Relaxed structures: ScGaO3

In ScGaO3, one Sc atom in 8 was replaced by Zn or Sn. All runs used one cell of 40 atoms, in which the atoms and the lattice relaxed.

Zn substituting for Sc in ScGaO3 (R-3), 1 in 8, spin-polarized, relaxed in PBE (VASP):
{"group": "R3", "cell": {"a": 10.412, "c": 14.046}, "sites": [["Ga", "3a", 0, 0, 0.1507], ["Ga", "3a", 0, 0, 0.8538], ["Ga", "9b", 0.1661, 0.3342, 0.4808], ["Ga", "9b", 0.1669, 0.8305, 0.1853], ["O", "9b", 0.0058, 0.6537, 0.2475], ["O", "9b", 0.0103, 0.1567, 0.2446], ["O", "9b", 0.0123, 0.1858, 0.5812], ["O", "9b", 0.0193, 0.3409, 0.0854], ["O", "9b", 0.02, 0.8403, 0.0848], ["O", "9b", 0.1545, 0.1481, 0.7527], ["O", "9b", 0.1587, 0.6778, 0.0865], ["O", "9b", 0.1712, 0.488, 0.5809], ["Sc", "3a", 0, 0, 0.6421], ["Sc", "9b", 0.1672, 0.8322, 0.6915], ["Sc", "9b", 0.17, 0.3406, 0.9751], ["Zn", "3a", 0, 0, 0.3643]]}

Sn substituting for Sc in ScGaO3 (R-3), 1 in 8, spin-polarized, relaxed in PBE (VASP):
{"group": "R3", "cell": {"a": 10.492, "c": 14.075}, "sites": [["Ga", "3a", 0, 0, 0.146], ["Ga", "3a", 0, 0, 0.8516], ["Ga", "9b", 0.0002, 0.5017, 0.8532], ["Ga", "9b", 0.1668, 0.3373, 0.4819], ["O", "9b", 0.005, 0.1559, 0.2445], ["O", "9b", 0.0051, 0.654, 0.2492], ["O", "9b", 0.0125, 0.1853, 0.5798], ["O", "9b", 0.0181, 0.8415, 0.0846], ["O", "9b", 0.0191, 0.341, 0.0846], ["O", "9b", 0.1466, 0.6786, 0.0877], ["O", "9b", 0.1527, 0.147, 0.7527], ["O", "9b", 0.1747, 0.4881, 0.5803], ["Sc", "3a", 0, 0, 0.6409], ["Sc", "9b", 0.0004, 0.5017, 0.3593], ["Sc", "9b", 0.003, 0.5004, 0.6412], ["Sn", "3a", 0, 0, 0.3651]]}
